Relaxed structures: C8H8N2O2

Hydrostatic pressure was applied to C8H8N2O2. The atoms and the lattice relaxed at each pressure.

C8H8N2O2 (C2/c), relaxed in r2SCAN+D3(BJ) (our DFT code) (doubtful):
{"group": "C2/c", "cell": {"a": 9.954, "b": 10.886, "c": 7.584, "beta": 119.3}, "sites": [["C", "4e", 0, 0.0858, 0.25], ["C", "4e", 0, 0.3396, 0.25], ["C", "8f", 0.0635, 0.2768, 0.434], ["C", "8f", 0.0646, 0.1484, 0.4325], ["C", "8f", 0.1273, 0.3498, 0.6176], ["H", "4e", 0, 0.0136, 0.75], ["H", "4e", 0, 0.4391, 0.25], ["H", "8f", 0.117, 0.0973, 0.5728], ["H", "8f", 0.1302, 0.4492, 0.6026], ["H", "8f", 0.2267, 0.1632, 0.9318], ["N", "8f", 0.1791, 0.3021, 0.7929], ["O", "8f", 0.2324, 0.3893, 0.9457]]}

C8H8N2O2 (C2/c), relaxed in rVV10 (our DFT code):
{"group": "C2/c", "cell": {"a": 9.962, "b": 10.873, "c": 7.607, "beta": 118.67}, "sites": [["C", "4e", 0, 0.0847, 0.25], ["C", "4e", 0, 0.3404, 0.25], ["C", "8f", 0.0632, 0.2772, 0.4335], ["C", "8f", 0.0642, 0.1478, 0.432], ["C", "8f", 0.1267, 0.3506, 0.6167], ["H", "4e", 0, 0.0155, 0.75], ["H", "4e", 0, 0.4407, 0.25], ["H", "8f", 0.1162, 0.0963, 0.5717], ["H", "8f", 0.1297, 0.4507, 0.6015], ["H", "8f", 0.2266, 0.1616, 0.9316], ["N", "8f", 0.1784, 0.3023, 0.792], ["O", "8f", 0.232, 0.3917, 0.9456]]}

C8H8N2O2 (C2/c), relaxed in r2SCAN+D4 (VASP):
{"group": "C2/c", "cell": {"a": 9.917, "b": 10.822, "c": 7.583, "beta": 119.33}, "sites": [["C", "4e", 0, 0.0847, 0.25], ["C", "4e", 0, 0.3402, 0.25], ["C", "8f", 0.0635, 0.277, 0.434], ["C", "8f", 0.0647, 0.1477, 0.4327], ["C", "8f", 0.1274, 0.3503, 0.6179], ["H", "4e", 0, 0.0155, 0.75], ["H", "4e", 0, 0.4405, 0.25], ["H", "8f", 0.1174, 0.0963, 0.5731], ["H", "8f", 0.1308, 0.4503, 0.6034], ["H", "8f", 0.2259, 0.164, 0.9298], ["N", "8f", 0.1791, 0.3017, 0.7932], ["O", "8f", 0.2329, 0.3895, 0.9474]]}

C8H8N2O2 (C2/c), relaxed in HSE06+D3(BJ) (our DFT code):
{"group": "C2/c", "cell": {"a": 10.274, "b": 10.976, "c": 7.602, "beta": 119.76}, "sites": [["C", "4e", 0, 0.0882, 0.25], ["C", "4e", 0, 0.3392, 0.25], ["C", "8f", 0.0644, 0.2772, 0.4339], ["C", "8f", 0.0653, 0.1502, 0.4324], ["C", "8f", 0.1286, 0.3497, 0.6182], ["H", "4e", 0, 0.0103, 0.75], ["H", "4e", 0, 0.4379, 0.25], ["H", "8f", 0.1177, 0.0997, 0.5728], ["H", "8f", 0.1314, 0.4481, 0.6027], ["H", "8f", 0.2265, 0.1635, 0.9323], ["N", "8f", 0.1803, 0.303, 0.7932], ["O", "8f", 0.2331, 0.3879, 0.9453]]}

C8H8N2O2 (C2/c), at 1.5 GPa, relaxed in r2SCAN+D3(BJ) (our DFT code):
{"group": "C2/c", "cell": {"a": 9.476, "b": 10.572, "c": 7.499, "beta": 118.53}, "sites": [["C", "4e", 0, 0.0803, 0.25], ["C", "4e", 0, 0.3414, 0.25], ["C", "8f", 0.0625, 0.2768, 0.4341], ["C", "8f", 0.0642, 0.1447, 0.4329], ["C", "8f", 0.1265, 0.3517, 0.6181], ["H", "4e", 0, 0.022, 0.75], ["H", "4e", 0, 0.4438, 0.25], ["H", "8f", 0.1172, 0.0923, 0.5735], ["H", "8f", 0.1303, 0.4538, 0.6033], ["H", "8f", 0.2266, 0.1625, 0.9299], ["N", "8f", 0.1776, 0.3023, 0.7935], ["O", "8f", 0.2311, 0.3919, 0.9468]]}

C8H8N2O2 (C2/c), at 1.5 GPa, relaxed in rVV10 (our DFT code):
{"group": "C2/c", "cell": {"a": 9.515, "b": 10.6, "c": 7.534, "beta": 118.08}, "sites": [["C", "4e", 0, 0.0801, 0.25], ["C", "4e", 0, 0.3422, 0.25], ["C", "8f", 0.0623, 0.2774, 0.4337], ["C", "8f", 0.0638, 0.1448, 0.4324], ["C", "8f", 0.1261, 0.3524, 0.6172], ["H", "4e", 0, 0.0226, 0.75], ["H", "4e", 0, 0.4449, 0.25], ["H", "8f", 0.1165, 0.0921, 0.5726], ["H", "8f", 0.1302, 0.4548, 0.6024], ["H", "8f", 0.2261, 0.161, 0.9296], ["N", "8f", 0.1772, 0.3025, 0.7926], ["O", "8f", 0.2312, 0.3939, 0.9468]]}

C8H8N2O2 (C2/c), at 1.5 GPa, relaxed in r2SCAN+D4 (VASP):
{"group": "C2/c", "cell": {"a": 9.462, "b": 10.532, "c": 7.502, "beta": 118.58}, "sites": [["C", "4e", 0, 0.0795, 0.25], ["C", "4e", 0, 0.3419, 0.25], ["C", "8f", 0.0626, 0.2769, 0.4341], ["C", "8f", 0.0644, 0.1442, 0.433], ["C", "8f", 0.1267, 0.352, 0.6182], ["H", "4e", 0, 0.0233, 0.75], ["H", "4e", 0, 0.4447, 0.25], ["H", "8f", 0.1177, 0.0915, 0.5738], ["H", "8f", 0.1309, 0.4546, 0.6039], ["H", "8f", 0.2257, 0.1634, 0.928], ["N", "8f", 0.1776, 0.3019, 0.7936], ["O", "8f", 0.2317, 0.3918, 0.9483]]}

C8H8N2O2 (C2/c), at 1.5 GPa, relaxed in HSE06+D3(BJ) (our DFT code):
{"group": "C2/c", "cell": {"a": 9.667, "b": 10.61, "c": 7.486, "beta": 118.62}, "sites": [["C", "4e", 0, 0.0821, 0.25], ["C", "4e", 0, 0.3414, 0.25], ["C", "8f", 0.0635, 0.2773, 0.4342], ["C", "8f", 0.0648, 0.1462, 0.433], ["C", "8f", 0.1277, 0.3521, 0.6188], ["H", "4e", 0, 0.0197, 0.75], ["H", "4e", 0, 0.4433, 0.25], ["H", "8f", 0.1179, 0.0939, 0.5738], ["H", "8f", 0.1314, 0.4536, 0.6034], ["H", "8f", 0.2264, 0.1624, 0.9301], ["N", "8f", 0.1787, 0.3036, 0.7941], ["O", "8f", 0.2316, 0.3911, 0.9469]]}

C8H8N2O2 (C2/c), at 3 GPa, relaxed in r2SCAN+D3(BJ) (our DFT code):
{"group": "C2/c", "cell": {"a": 9.195, "b": 10.379, "c": 7.45, "beta": 118.15}, "sites": [["C", "4e", 0, 0.077, 0.25], ["C", "4e", 0, 0.3428, 0.25], ["C", "8f", 0.062, 0.277, 0.4342], ["C", "8f", 0.0641, 0.1426, 0.4332], ["C", "8f", 0.1264, 0.3529, 0.6185], ["H", "4e", 0, 0.0271, 0.75], ["H", "4e", 0, 0.4469, 0.25], ["H", "8f", 0.1177, 0.0893, 0.5742], ["H", "8f", 0.131, 0.4568, 0.6041], ["H", "8f", 0.2259, 0.1624, 0.9283], ["N", "8f", 0.177, 0.3023, 0.7939], ["O", "8f", 0.231, 0.3933, 0.9477]]}

C8H8N2O2 (C2/c), at 3 GPa, relaxed in rVV10 (our DFT code):
{"group": "C2/c", "cell": {"a": 9.239, "b": 10.422, "c": 7.491, "beta": 117.77}, "sites": [["C", "4e", 0, 0.0769, 0.25], ["C", "4e", 0, 0.3432, 0.25], ["C", "8f", 0.0617, 0.2773, 0.4338], ["C", "8f", 0.0636, 0.1427, 0.4327], ["C", "8f", 0.1259, 0.3533, 0.6175], ["H", "4e", 0, 0.0275, 0.75], ["H", "4e", 0, 0.4475, 0.25], ["H", "8f", 0.1168, 0.0892, 0.5733], ["H", "8f", 0.1305, 0.4574, 0.603], ["H", "8f", 0.2257, 0.1609, 0.9282], ["N", "8f", 0.1765, 0.3023, 0.7929], ["O", "8f", 0.2309, 0.395, 0.9476]]}

C8H8N2O2 (C2/c), at 3 GPa, relaxed in r2SCAN+D4 (VASP):
{"group": "C2/c", "cell": {"a": 9.184, "b": 10.35, "c": 7.452, "beta": 118.16}, "sites": [["C", "4e", 0, 0.0765, 0.25], ["C", "4e", 0, 0.3433, 0.25], ["C", "8f", 0.0621, 0.2771, 0.4342], ["C", "8f", 0.0642, 0.1423, 0.4333], ["C", "8f", 0.1265, 0.3532, 0.6186], ["H", "4e", 0, 0.028, 0.75], ["H", "4e", 0, 0.4478, 0.25], ["H", "8f", 0.1181, 0.0888, 0.5744], ["H", "8f", 0.1316, 0.4574, 0.6047], ["H", "8f", 0.2252, 0.1633, 0.9266], ["N", "8f", 0.177, 0.3018, 0.7939], ["O", "8f", 0.2314, 0.3931, 0.9492]]}

C8H8N2O2 (C2/c), at 3 GPa, relaxed in HSE06+D3(BJ) (our DFT code):
{"group": "C2/c", "cell": {"a": 9.327, "b": 10.396, "c": 7.433, "beta": 118.16}, "sites": [["C", "4e", 0, 0.078, 0.25], ["C", "4e", 0, 0.3425, 0.25], ["C", "8f", 0.0629, 0.277, 0.4342], ["C", "8f", 0.0647, 0.1434, 0.4332], ["C", "8f", 0.1273, 0.3531, 0.6191], ["H", "4e", 0, 0.0258, 0.75], ["H", "4e", 0, 0.4464, 0.25], ["H", "8f", 0.1183, 0.0901, 0.5743], ["H", "8f", 0.1313, 0.4566, 0.6038], ["H", "8f", 0.2264, 0.1622, 0.9289], ["N", "8f", 0.1778, 0.3033, 0.7943], ["O", "8f", 0.2307, 0.3926, 0.9474]]}

C8H8N2O2 (C2/c), at 4.5 GPa, relaxed in r2SCAN+D3(BJ) (our DFT code):
{"group": "C2/c", "cell": {"a": 8.987, "b": 10.237, "c": 7.413, "beta": 117.89}, "sites": [["C", "4e", 0, 0.0747, 0.25], ["C", "4e", 0, 0.344, 0.25], ["C", "8f", 0.0616, 0.2772, 0.4342], ["C", "8f", 0.064, 0.1412, 0.4335], ["C", "8f", 0.1263, 0.3539, 0.6188], ["H", "4e", 0, 0.0308, 0.75], ["H", "4e", 0, 0.4494, 0.25], ["H", "8f", 0.1181, 0.0873, 0.5747], ["H", "8f", 0.1315, 0.4591, 0.6048], ["H", "8f", 0.2254, 0.1625, 0.927], ["N", "8f", 0.1766, 0.3022, 0.7941], ["O", "8f", 0.2309, 0.3941, 0.9485]]}

C8H8N2O2 (C2/c), at 4.5 GPa, relaxed in rVV10 (our DFT code):
{"group": "C2/c", "cell": {"a": 9.035, "b": 10.287, "c": 7.457, "beta": 117.55}, "sites": [["C", "4e", 0, 0.0746, 0.25], ["C", "4e", 0, 0.3442, 0.25], ["C", "8f", 0.0613, 0.2774, 0.4338], ["C", "8f", 0.0635, 0.1412, 0.4329], ["C", "8f", 0.1258, 0.3541, 0.6178], ["H", "4e", 0, 0.0311, 0.75], ["H", "4e", 0, 0.4498, 0.25], ["H", "8f", 0.1172, 0.0872, 0.5738], ["H", "8f", 0.1309, 0.4594, 0.6037], ["H", "8f", 0.2253, 0.1611, 0.927], ["N", "8f", 0.1761, 0.3021, 0.7931], ["O", "8f", 0.2307, 0.3958, 0.9483]]}

C8H8N2O2 (C2/c), at 4.5 GPa, relaxed in r2SCAN+D4 (VASP):
{"group": "C2/c", "cell": {"a": 8.979, "b": 10.213, "c": 7.415, "beta": 117.88}, "sites": [["C", "4e", 0, 0.0742, 0.25], ["C", "4e", 0, 0.3444, 0.25], ["C", "8f", 0.0616, 0.2773, 0.4342], ["C", "8f", 0.0641, 0.1409, 0.4335], ["C", "8f", 0.1265, 0.3541, 0.6188], ["H", "4e", 0, 0.0317, 0.75], ["H", "4e", 0, 0.4501, 0.25], ["H", "8f", 0.1185, 0.0868, 0.5748], ["H", "8f", 0.132, 0.4596, 0.6053], ["H", "8f", 0.2247, 0.1634, 0.9254], ["N", "8f", 0.1765, 0.3017, 0.7941], ["O", "8f", 0.2313, 0.3939, 0.9498]]}

C8H8N2O2 (C2/c), at 4.5 GPa, relaxed in HSE06+D3(BJ) (our DFT code):
{"group": "C2/c", "cell": {"a": 9.086, "b": 10.246, "c": 7.392, "beta": 117.83}, "sites": [["C", "4e", 0, 0.0754, 0.25], ["C", "4e", 0, 0.3435, 0.25], ["C", "8f", 0.0625, 0.2771, 0.4343], ["C", "8f", 0.0646, 0.1416, 0.4335], ["C", "8f", 0.1272, 0.354, 0.6194], ["H", "4e", 0, 0.0299, 0.75], ["H", "4e", 0, 0.4488, 0.25], ["H", "8f", 0.1188, 0.0878, 0.5749], ["H", "8f", 0.1317, 0.4589, 0.6044], ["H", "8f", 0.226, 0.1622, 0.9276], ["N", "8f", 0.1773, 0.3032, 0.7946], ["O", "8f", 0.2304, 0.3936, 0.9481]]}
